Relaxed structures: CoCu

In CoCu, every Cu atom was replaced by Ni or Ru. Each began in the structure of CoCu, and the atoms and the lattice relaxed within its symmetry.

CoCu (P63/mmc), spin-polarized, relaxed in r2SCAN (VASP):
{"group": "P6_3/mmc", "cell": {"a": 2.475, "c": 8.49}, "sites": [["Co", "2a", 0, 0, 0], ["Cu", "2c", "1/3", "2/3", 0.25]]}

CoCu (P63/mmc), spin-polarized, relaxed in BLYP (SIESTA):
{"group": "P6_3/mmc", "cell": {"a": 2.521, "c": 8.608}, "sites": [["Co", "2a", 0, 0, 0], ["Cu", "2c", "1/3", "2/3", 0.25]]}

CoNi (P63/mmc), spin-polarized, relaxed in r2SCAN (VASP):
{"group": "P6_3/mmc", "cell": {"a": 2.453, "c": 8.12}, "sites": [["Co", "2a", 0, 0, 0], ["Ni", "2c", "1/3", "2/3", 0.25]]}

CoNi (P63/mmc), spin-polarized, relaxed in PBEsol (VASP):
{"group": "P6_3/mmc", "cell": {"a": 2.446, "c": 8.013}, "sites": [["Co", "2a", 0, 0, 0], ["Ni", "2c", "1/3", "2/3", 0.25]]}

CoNi (P63/mmc), spin-polarized, relaxed in BLYP (SIESTA):
{"group": "P6_3/mmc", "cell": {"a": 2.508, "c": 8.252}, "sites": [["Co", "2a", 0, 0, 0], ["Ni", "2c", "1/3", "2/3", 0.25]]}

CoRu (P63/mmc), spin-polarized, relaxed in PBEsol (VASP):
{"group": "P6_3/mmc", "cell": {"a": 2.6, "c": 8.17}, "sites": [["Co", "2a", 0, 0, 0], ["Ru", "2c", "1/3", "2/3", 0.25]]}

CoRu (P63/mmc), spin-polarized, relaxed in BLYP (SIESTA):
{"group": "P6_3/mmc", "cell": {"a": 2.682, "c": 8.384}, "sites": [["Co", "2a", 0, 0, 0], ["Ru", "2c", "1/3", "2/3", 0.25]]}

CoNi (P63/mmc), held on the lattice of CoCu, spin-polarized, relaxed in r2SCAN (VASP):
{"group": "P6_3/mmc", "cell": {"a": 2.475, "c": 8.49}, "sites": [["Co", "2a", 0, 0, 0], ["Ni", "2c", "1/3", "2/3", 0.25]]}

CoNi (P63/mmc), held on the lattice of CoCu, spin-polarized, relaxed in PBEsol (VASP):
{"group": "P6_3/mmc", "cell": {"a": 2.456, "c": 8.319}, "sites": [["Co", "2a", 0, 0, 0], ["Ni", "2c", "1/3", "2/3", 0.25]]}

CoNi (P63/mmc), held on the lattice of CoCu, spin-polarized, relaxed in BLYP (SIESTA):
{"group": "P6_3/mmc", "cell": {"a": 2.521, "c": 8.609}, "sites": [["Co", "2a", 0, 0, 0], ["Ni", "2c", "1/3", "2/3", 0.25]]}
